Computed properties of MgAuBiTe3 (P21/m)

The starting structure is a calculated one from the Alexandria database (agm005036020).

Method
Structure relaxed by PBEsol in our DFT code. Also run on that structure: the hybrid HSE06 (our DFT code). Relaxed separately: the machine-learned potential SevenNet-0 and r2SCAN (our DFT code).

Computing times, on virtual CPUs of a shared Intel Xeon server
Method | k-points | One run
PBEsol (our DFT code) | 4×7×3 | 2.6 min on 1 CPU
r2SCAN (our DFT code) | 4×7×3 | 1.8 min on 1 CPU
TM (VASP) | 4×7×3 | not given
HSE06 (our DFT code) | 4×7×3 | 93 s on 8 CPUs
HSE12s (our DFT code) | 4×7×3 | 2.3 min on 8 CPUs
SevenNet-0 | n/a | under 1 s on 1 CPU
One run is the wall time to compute the 12-atom cell from scratch, at fixed geometry with those k-points, plus any analysis of its bands, orbitals and charges, which differs between methods.

HSE06 tends to make a metal's bands too wide and its moments too large, so a GGA is often nearer to measurement. The density of states is a broadened average over interpolated bands, and can be 20% or more from the value at the Fermi level itself.

Structure
data_MgAuBiTe3
_symmetry_space_group_name_H-M 'P21/m'
_symmetry_Int_Tables_number 11
_cell_length_a 8.502
_cell_length_b 4.392
_cell_length_c 9.369
_cell_angle_alpha 90
_cell_angle_beta 99.43
_cell_angle_gamma 90
loop_
_atom_site_label
_atom_site_fract_x
_atom_site_fract_y
_atom_site_fract_z
Mg1 0.3491 0.25 0.8363
Te1 0.8916 0.25 0.1423
Te2 0.4085 0.25 0.1455
Te3 0.2807 0.25 0.531
Au1 0.0989 0.75 0.5103
Bi1 0.1572 0.75 0.1876

Stability
At 0 K, PBEsol finds no imaginary vibration at the zone centre.

Properties
Formation energy (eV/atom): PBEsol gives −0.307, SevenNet-0 gives −0.370, r2SCAN gives −0.378
Volume per atom (Å³): PBEsol gives 28.76, SevenNet-0 gives 30.77, r2SCAN gives 30.19
Bulk modulus (GPa): PBEsol gives 33, SevenNet-0 gives 26, r2SCAN gives 30
Density of states within 0.4 eV of E_F (states/eV per atom): PBEsol gives 0.23, HSE06 gives 0.18, r2SCAN gives 0.24
Shear modulus (GPa): PBEsol gives 13, SevenNet-0 gives 11, r2SCAN gives 13
Debye temperature from elasticity (K): PBEsol gives 142, SevenNet-0 gives 131, r2SCAN gives 140

It has no band gap in PBEsol, and the states at the Fermi level are mainly Te p and Bi p. It has none in HSE06 or HSE12s either.